Relaxed structures: SrAl4

In SrAl4, a fraction x of the Al atoms was replaced by Ga. Every composition used one cell of 5 atoms with 4 of these sites, and the atoms and the lattice relaxed.

SrAl2Ga2 (I4/mmm), relaxed in PBE (GPAW):
{"group": "I4/mmm", "cell": {"a": 4.404, "c": 11.189}, "sites": [["Al", "4d", 0, 0.5, 0.25], ["Ga", "4e", 0, 0, 0.3845], ["Sr", "2a", 0, 0, 0]]}
